Relaxed structures: In6N5As

One point defect at a time was put into In6N5As: N vacancy (site 2 of 3); As-on-N antisite (site 2 of 3); In vacancy (site 3 of 4). The perfect cell has 36 atoms. Its lattice was held, and the atoms relaxed.

A neutral N vacancy (site 2 of 3) in In6N5As (Cm), 36-atom cell, relaxed in r2SCAN:
35
Lattice="1.0737 -5.5064 5.9678 1.0737 5.5064 5.9678 -8.4091 0 5.9359" pbc="T T T"
As -0.055 -0.018 2.299
In -3.92 -0.028 3.06
N -1.036 -1.929 5.236
N -4.188 -0.019 5.225
N -1.056 1.919 5.194
In -2.04 -0.014 5.68
In -5.252 -1.833 5.968
In 1.057 -1.795 6.005
In -5.244 1.801 5.96
N -2.094 -3.697 8.186
N -5.283 -1.849 8.184
N 1.078 -1.737 8.212
As -2.081 -0.023 8.211
N -5.234 1.827 8.162
N -2.012 3.66 8.197
In -0.136 -3.337 8.99
In -3.302 -2.137 9.025
In -6.046 0.005 8.97
In -3.257 2.096 9.001
In -0.018 3.266 9.036
In -6.409 3.439 8.954
In -6.544 -3.386 9.05
In 0.312 0.123 9.055
N -6.287 -3.582 11.21
N -3.115 -1.923 11.19
N -6.263 -0.013 11.157
N 0.049 0.002 11.214
N -3.117 1.914 11.169
N -6.277 3.596 11.151
In -4.116 -0.001 11.644
In -7.354 1.796 11.697
In -1.011 -1.808 11.953
In -1.03 1.806 11.954
As -4.189 0.067 14.178
In -6.217 0 17.641

A neutral N vacancy (site 2 of 3) in In6N5As (Cm), 36-atom cell, relaxed in PBEsol:
35
Lattice="1.0705 -5.4943 5.9477 1.0705 5.4943 5.9477 -8.3852 0 5.916" pbc="T T T"
As -0.066 -0.016 2.299
In -3.899 -0.032 3.052
N -1.032 -1.926 5.215
N -4.175 -0.019 5.211
N -1.051 1.916 5.18
In -2.029 -0.014 5.656
In -5.236 -1.829 5.947
In -5.23 1.794 5.936
In 1.054 -1.791 5.983
N -5.22 1.821 8.132
N -2.088 -3.691 8.157
N -5.273 -1.843 8.154
N 1.079 -1.727 8.182
As -2.073 -0.032 8.184
N -2.004 3.648 8.164
In -6.034 0.007 8.942
In -6.388 3.43 8.926
In -6.539 -3.376 9.015
In -0.137 -3.317 8.962
In -3.302 -2.14 8.996
In 0.32 0.132 9.02
In -3.247 2.088 8.968
In -0.017 3.246 9
N -6.247 -0.011 11.126
N -3.108 1.909 11.131
N -6.257 3.591 11.118
N -6.27 -3.574 11.171
N -3.107 -1.919 11.153
N 0.049 0.004 11.175
In -4.105 -0.001 11.606
In -7.331 1.795 11.667
In -1.009 -1.802 11.908
In -1.027 1.801 11.912
As -4.173 0.071 14.136
In -6.198 0.001 17.583

A neutral As-on-N antisite (site 2 of 3) in In6N5As (Cm), 36-atom cell, relaxed in r2SCAN:
36
Lattice="1.0737 -5.5064 5.9678 1.0737 5.5064 5.9678 -8.4091 0 5.9359" pbc="T T T"
As 0.035 -0.019 2.25
In -4.021 0.035 3.074
N -1.094 1.913 5.137
N -4.196 0.003 5.238
N -1.063 -1.874 5.335
In -2.069 0.035 5.768
In -5.27 -1.82 5.958
In 1.064 -1.788 5.988
In -5.211 1.819 5.997
In -2.094 3.656 6.047
N -5.137 -1.797 8.131
As 1.085 1.768 8.121
N -2.107 -3.707 8.162
N 1.051 -1.898 8.169
N -5.222 1.841 8.168
N -2.145 3.745 8.221
As -2.162 0.058 8.274
In -0.138 -3.483 8.94
In -5.975 -0.012 8.92
In -6.437 3.438 8.891
In -3.2 -2.094 9.009
In -3.298 2.171 9.049
In -6.178 -3.341 9.142
In 0.142 -0.263 9.193
In -0.242 3.577 9.165
N -6.227 -0.056 11.065
N -6.265 3.623 11.052
N -3.095 -1.926 11.183
N -3.119 1.933 11.189
N -6.233 -3.584 11.268
N 0.028 -0.049 11.319
In -7.348 1.782 11.535
In -4.102 0.001 11.609
In -1.037 1.8 11.953
As -4.192 0.025 14.117
In -6.204 -0.007 17.602

A neutral As-on-N antisite (site 2 of 3) in In6N5As (Cm), 36-atom cell, relaxed in PBEsol:
36
Lattice="1.0705 -5.4943 5.9477 1.0705 5.4943 5.9477 -8.3852 0 5.916" pbc="T T T"
As 0.039 -0.04 2.247
In -4.021 0.038 3.063
N -1.092 1.908 5.118
N -4.186 0.002 5.222
N -1.062 -1.872 5.321
In -2.063 0.033 5.745
In -5.256 -1.815 5.937
In 1.058 -1.78 5.966
In -5.195 1.817 5.973
In -2.087 3.646 6.025
N -2.102 -3.702 8.131
N 1.046 -1.903 8.138
N -5.113 -1.786 8.101
N -5.206 1.841 8.137
As 1.085 1.753 8.09
As -2.149 0.071 8.249
N -2.145 3.742 8.191
In -0.136 -3.489 8.905
In -5.949 -0.008 8.89
In -6.421 3.43 8.86
In -3.18 -2.085 8.976
In -3.293 2.174 9.021
In -6.163 -3.311 9.118
In -0.251 3.553 9.137
In 0.148 -0.273 9.17
N -6.21 -0.056 11.03
N -6.246 3.616 11.016
N -3.084 -1.92 11.145
N -6.216 -3.574 11.236
N -3.111 1.929 11.153
N 0.029 -0.05 11.29
In -7.329 1.778 11.488
In -4.088 0 11.568
In -1.036 1.793 11.911
As -4.201 0.037 14.071
In -6.183 -0.005 17.541
